Relaxed structures: AgNiPBr

In AgNiPBr, every Br atom was replaced by Cl or I. Each began in the structure of AgNiPBr, and the atoms and the lattice relaxed within its symmetry.

AgNiPCl (R3m), unstable to distortion according to a learned potential, relaxed in PBEsol (VASP):
{"group": "R3m", "cell": {"a": 3.199, "c": 22.107}, "sites": [["Ag", "3a", 0, 0, 0.8375], ["Cl", "3a", 0, 0, 0.2632], ["Ni", "3a", 0, 0, 0.0122], ["P", "3a", 0, 0, 0.7313]]}

AgNiPCl (R3m), held on the lattice of AgNiPBr, relaxed in PBEsol (VASP):
{"group": "R3m", "cell": {"a": 3.319, "c": 22.322}, "sites": [["Ag", "3a", 0, 0, 0.8373], ["Cl", "3a", 0, 0, 0.262], ["Ni", "3a", 0, 0, 0.0144], ["P", "3a", 0, 0, 0.7305]]}
